Relaxed structures: Ta3W2Mo

In Ta3W2Mo, one Mo atom in 6 was replaced by V or Nb. All runs used one cell of 36 atoms, in which the atoms and the lattice relaxed.

Ta3W2Mo (P3m1), relaxed in PBEsol:
{"group": "P3m1", "cell": {"a": 4.554, "c": 5.496}, "sites": [["Mo", "1a", 0, 0, 0.0018], ["Ta", "1a", 0, 0, 0.4961], ["Ta", "1b", "1/3", "2/3", 0.665], ["Ta", "1c", "2/3", "1/3", 0.8383], ["W", "1b", "1/3", "2/3", 0.1657], ["W", "1c", "2/3", "1/3", 0.333]]}

Ta3W2Mo (P3m1), relaxed in r2SCAN+rVV10:
{"group": "P3m1", "cell": {"a": 4.573, "c": 5.502}, "sites": [["Mo", "1a", 0, 0, 0.0014], ["Ta", "1a", 0, 0, 0.4962], ["Ta", "1b", "1/3", "2/3", 0.6645], ["Ta", "1c", "2/3", "1/3", 0.8385], ["W", "1b", "1/3", "2/3", 0.1656], ["W", "1c", "2/3", "1/3", 0.3339]]}

V substituting for Mo in Ta3W2Mo (P3m1), 1 in 6, relaxed in r2SCAN:
{"group": "P31m", "cell": {"a": 7.927, "c": 11.046}, "sites": [["Mo", "1a", 0, 0, 0.4993], ["Mo", "2b", "1/3", "2/3", 0.4991], ["Mo", "2b", "1/3", "2/3", 0.9993], ["Ta", "1a", 0, 0, 0.2519], ["Ta", "1a", 0, 0, 0.7527], ["Ta", "2b", "1/3", "2/3", 0.2514], ["Ta", "2b", "1/3", "2/3", 0.7523], ["Ta", "3c", 0, 0.3333, 0.0807], ["Ta", "3c", 0, 0.3333, 0.581], ["Ta", "3c", 0, 0.6665, 0.6682], ["Ta", "3c", 0, 0.669, 0.1664], ["V", "1a", 0, 0, 0.9991], ["W", "3c", 0, 0.3311, 0.8342], ["W", "3c", 0, 0.3334, 0.3329], ["W", "3c", 0, 0.6668, 0.417], ["W", "3c", 0, 0.6674, 0.9173]]}

V substituting for Mo in Ta3W2Mo (P3m1), 1 in 6, relaxed in PBEsol:
{"group": "P31m", "cell": {"a": 7.881, "c": 10.98}, "sites": [["Mo", "1a", 0, 0, 0.5008], ["Mo", "2b", "1/3", "2/3", 0.0008], ["Mo", "2b", "1/3", "2/3", 0.501], ["Ta", "1a", 0, 0, 0.2472], ["Ta", "1a", 0, 0, 0.7483], ["Ta", "2b", "1/3", "2/3", 0.2477], ["Ta", "2b", "1/3", "2/3", 0.7486], ["Ta", "3c", 0, 0.3314, 0.8336], ["Ta", "3c", 0, 0.3334, 0.332], ["Ta", "3c", 0, 0.6666, 0.4189], ["Ta", "3c", 0, 0.6669, 0.9193], ["V", "1a", 0, 0, 0.0013], ["W", "3c", 0, 0.3326, 0.0827], ["W", "3c", 0, 0.3334, 0.583], ["W", "3c", 0, 0.6667, 0.6668], ["W", "3c", 0, 0.6685, 0.1656]]}

V substituting for Mo in Ta3W2Mo (P3m1), 1 in 6, relaxed in r2SCAN+rVV10:
{"group": "P31m", "cell": {"a": 7.906, "c": 11.013}, "sites": [["Mo", "1a", 0, 0, 0.5006], ["Mo", "2b", "1/3", "2/3", 0.0006], ["Mo", "2b", "1/3", "2/3", 0.5009], ["Ta", "1a", 0, 0, 0.2475], ["Ta", "1a", 0, 0, 0.748], ["Ta", "2b", "1/3", "2/3", 0.2477], ["Ta", "2b", "1/3", "2/3", 0.7486], ["Ta", "3c", 0, 0.331, 0.8335], ["Ta", "3c", 0, 0.3335, 0.3318], ["Ta", "3c", 0, 0.6666, 0.4191], ["Ta", "3c", 0, 0.6669, 0.9193], ["V", "1a", 0, 0, 0.0009], ["W", "3c", 0, 0.3325, 0.0827], ["W", "3c", 0, 0.3333, 0.583], ["W", "3c", 0, 0.6666, 0.6671], ["W", "3c", 0, 0.6689, 0.1659]]}

Nb substituting for Mo in Ta3W2Mo (P3m1), 1 in 6, relaxed in r2SCAN:
{"group": "P31m", "cell": {"a": 7.949, "c": 11.06}, "sites": [["Mo", "1a", 0, 0, 0.4993], ["Mo", "2b", "1/3", "2/3", 0.4993], ["Mo", "2b", "1/3", "2/3", 0.9992], ["Nb", "1a", 0, 0, 0.9991], ["Ta", "1a", 0, 0, 0.255], ["Ta", "1a", 0, 0, 0.7489], ["Ta", "2b", "1/3", "2/3", 0.2524], ["Ta", "2b", "1/3", "2/3", 0.7513], ["Ta", "3c", 0, 0.3337, 0.5805], ["Ta", "3c", 0, 0.3368, 0.0818], ["Ta", "3c", 0, 0.6665, 0.6675], ["Ta", "3c", 0, 0.6679, 0.1677], ["W", "3c", 0, 0.333, 0.833], ["W", "3c", 0, 0.3338, 0.3335], ["W", "3c", 0, 0.6643, 0.9164], ["W", "3c", 0, 0.6665, 0.4174]]}

Nb substituting for Mo in Ta3W2Mo (P3m1), 1 in 6, relaxed in PBEsol:
{"group": "P31m", "cell": {"a": 7.903, "c": 10.994}, "sites": [["Mo", "1a", 0, 0, 0.5009], ["Mo", "2b", "1/3", "2/3", 0.0009], ["Mo", "2b", "1/3", "2/3", 0.5008], ["Nb", "1a", 0, 0, 0.0011], ["Ta", "1a", 0, 0, 0.2508], ["Ta", "1a", 0, 0, 0.7453], ["Ta", "2b", "1/3", "2/3", 0.2486], ["Ta", "2b", "1/3", "2/3", 0.7477], ["Ta", "3c", 0, 0.3325, 0.8324], ["Ta", "3c", 0, 0.3334, 0.3327], ["Ta", "3c", 0, 0.6636, 0.9183], ["Ta", "3c", 0, 0.6663, 0.4194], ["W", "3c", 0, 0.3336, 0.5826], ["W", "3c", 0, 0.3355, 0.0836], ["W", "3c", 0, 0.6663, 0.6663], ["W", "3c", 0, 0.6668, 0.1667]]}

Nb substituting for Mo in Ta3W2Mo (P3m1), 1 in 6, relaxed in r2SCAN+rVV10:
{"group": "P31m", "cell": {"a": 7.929, "c": 11.026}, "sites": [["Mo", "1a", 0, 0, 0.4994], ["Mo", "2b", "1/3", "2/3", 0.4993], ["Mo", "2b", "1/3", "2/3", 0.9993], ["Nb", "1a", 0, 0, 0.9991], ["Ta", "1a", 0, 0, 0.2551], ["Ta", "1a", 0, 0, 0.7488], ["Ta", "2b", "1/3", "2/3", 0.2523], ["Ta", "2b", "1/3", "2/3", 0.7513], ["Ta", "3c", 0, 0.3338, 0.5805], ["Ta", "3c", 0, 0.3366, 0.0817], ["Ta", "3c", 0, 0.6665, 0.6675], ["Ta", "3c", 0, 0.6679, 0.1677], ["W", "3c", 0, 0.333, 0.8329], ["W", "3c", 0, 0.3338, 0.3334], ["W", "3c", 0, 0.6643, 0.9164], ["W", "3c", 0, 0.6665, 0.4175]]}
